Cubic LiTiPdIn from first principles

The starting structure is a calculated one from the Open Quantum Materials Database.

Method
r2SCAN: meta-GGA DFT (VASP), gave the structure
HSE06: hybrid DFT (VASP), at the r2SCAN geometry

Computing times, on virtual CPUs of a shared Intel Xeon server
Method | k-points | One run
r2SCAN (VASP) | 8×8×8 | not given
SCAN (GPAW) | 8×8×8 | 2.1 min on 2 CPUs
TASK (GPAW) | 8×8×8 | 42 s on 2 CPUs
HSE06 (VASP) | 4×4×4 | not given
DD-RSH-CAM (VASP) | 4×4×4 | not given
PBEsol+DMFT (w2dynamics) | 16×16×16 | not given
One run is the wall time to compute the 4-atom cell from scratch, at fixed geometry with those k-points, plus any analysis of its bands, orbitals and charges, which differs between methods. One run of DD-RSH-CAM (VASP) leaves out the run for its permittivity. DMFT's k-points and times are for primitive cells, which can have fewer atoms, and one run covers its bands and all the iterations of its loop.

A mobility here is the drift mobility that phonons alone allow, with no impurities, defects or alloy disorder; a Hall mobility can be 0.6 to 2 times that. It is from the Boltzmann equation at the r2SCAN geometry, with bands fitted to a separate HSE06 run and spin–orbit coupling added. The phonons and couplings are PBEsol's, as the program for them takes no meta-GGA. The phonons are adjusted to match the speeds of sound and zone-centre vibrations of r2SCAN (VASP), and PBEsol's permittivity is lowered by a rule tuned to measured ones. In tests with r2SCAN the mobility was 0.7 to 1.2 times the highest measured one for the purest crystals (Si, Ge, GaAs and InP). Across 33 crystals this ratio was typically 1.3, as it was with PBEsol, and between 0.8 and 5 in four cases out of five. A change of under about 10% can be numerical.

Structure
data_LiTiPdIn
_symmetry_space_group_name_H-M 'F-43m'
_symmetry_Int_Tables_number 216
_cell_length_a 6.334
_cell_length_b 6.334
_cell_length_c 6.334
_cell_angle_alpha 90
_cell_angle_beta 90
_cell_angle_gamma 90
loop_
_atom_site_label
_atom_site_fract_x
_atom_site_fract_y
_atom_site_fract_z
Li1 0 0 0
Ti1 0.25 0.25 0.25
Pd1 0 0 0.5
In1 0.25 0.25 0.75

Properties
Method | Band gap (eV) | Formation energy (eV/atom) | Volume per atom (Å³) | Electron mobility at 300 K (mean over directions), in cm²/(V s)
r2SCAN | 0.67 | −0.531 | 15.88 | 46.2
HSE06 | 0.84 | n/a | n/a | n/a

In r2SCAN the gap is indirect; the valence edge is mainly Ti d; the conduction edge is mainly Ti d and Pd d. Dynamical mean-field theory (PBEsol+DMFT in w2dynamics; U = 5.1 eV and J = 0.7 eV on Pd d; U = 3.7 eV and J = 0.57 eV on Ti d) describes the paramagnet at 600 K. Such results depend on U and J, and a gap is typically 0.6 eV off. The paramagnet is an insulator, whose states are 65% Ti and Pd d just below the gap and 92% just above. It has a gap of about 0.5 eV and no large unscreened d moment.

Stability
At 0 K, r2SCAN finds no imaginary vibration at the zone centre.